Relaxed structures: Pb3GeSi3C5

In Pb3GeSi3C5, one Pb atom in 9 (site 1 of 3) was replaced by Sb or Bi. All runs used one cell of 36 atoms, in which the atoms and the lattice relaxed.

Pb3GeSi3C5 (P3m1), relaxed in PBE (VASP):
{"group": "P3m1", "cell": {"a": 3.562, "c": 17.835}, "sites": [["C", "1b", "1/3", "2/3", 0.3951], ["C", "1b", "1/3", "2/3", 0.7104], ["C", "1c", "2/3", "1/3", 0.2179], ["C", "1c", "2/3", "1/3", 0.5732], ["C", "1c", "2/3", "1/3", 0.8492], ["Ge", "1b", "1/3", "2/3", 0.0149], ["Pb", "1b", "1/3", "2/3", 0.1683], ["Pb", "1b", "1/3", "2/3", 0.5233], ["Pb", "1c", "2/3", "1/3", 0.3464], ["Si", "1b", "1/3", "2/3", 0.8167], ["Si", "1c", "2/3", "1/3", 0.6778], ["Si", "1c", "2/3", "1/3", 0.9568]]}

Sb substituting for Pb (site 1 of 3) in Pb3GeSi3C5 (P3m1), 1 in 9, relaxed in PBE (VASP):
{"group": "P31m", "cell": {"a": 6.147, "c": 17.816}, "sites": [["C", "1a", 0, 0, 0.2893], ["C", "1a", 0, 0, 0.5945], ["C", "2b", "1/3", "2/3", 0.2909], ["C", "2b", "1/3", "2/3", 0.6054], ["C", "3c", 0, 0.3189, 0.4269], ["C", "3c", 0, 0.3295, 0.7814], ["C", "3c", 0, 0.3347, 0.1525], ["Ge", "1a", 0, 0, 0.9881], ["Ge", "2b", "1/3", "2/3", 0.9854], ["Pb", "1a", 0, 0, 0.8348], ["Pb", "2b", "1/3", "2/3", 0.4781], ["Pb", "2b", "1/3", "2/3", 0.831], ["Pb", "3c", 0, 0.3295, 0.6533], ["Sb", "1a", 0, 0, 0.4734], ["Si", "1a", 0, 0, 0.1826], ["Si", "2b", "1/3", "2/3", 0.1838], ["Si", "3c", 0, 0.3296, 0.3207], ["Si", "3c", 0, 0.3356, 0.0446]]}

Bi substituting for Pb (site 1 of 3) in Pb3GeSi3C5 (P3m1), 1 in 9, spin-polarized, relaxed in PBE (VASP):
{"group": "P31m", "cell": {"a": 6.17, "c": 17.93}, "sites": [["Bi", "1a", 0, 0, 0.5248], ["C", "1a", 0, 0, 0.3917], ["C", "1a", 0, 0, 0.7109], ["C", "2b", "1/3", "2/3", 0.3945], ["C", "2b", "1/3", "2/3", 0.7118], ["C", "3c", 0, 0.6613, 0.5758], ["C", "3c", 0, 0.6638, 0.2162], ["C", "3c", 0, 0.6666, 0.8497], ["Ge", "1a", 0, 0, 0.0156], ["Ge", "2b", "1/3", "2/3", 0.0141], ["Pb", "1a", 0, 0, 0.1687], ["Pb", "2b", "1/3", "2/3", 0.1659], ["Pb", "2b", "1/3", "2/3", 0.5226], ["Pb", "3c", 0, 0.6654, 0.3443], ["Si", "1a", 0, 0, 0.817], ["Si", "2b", "1/3", "2/3", 0.8176], ["Si", "3c", 0, 0.6637, 0.6799], ["Si", "3c", 0, 0.6678, 0.9569]]}
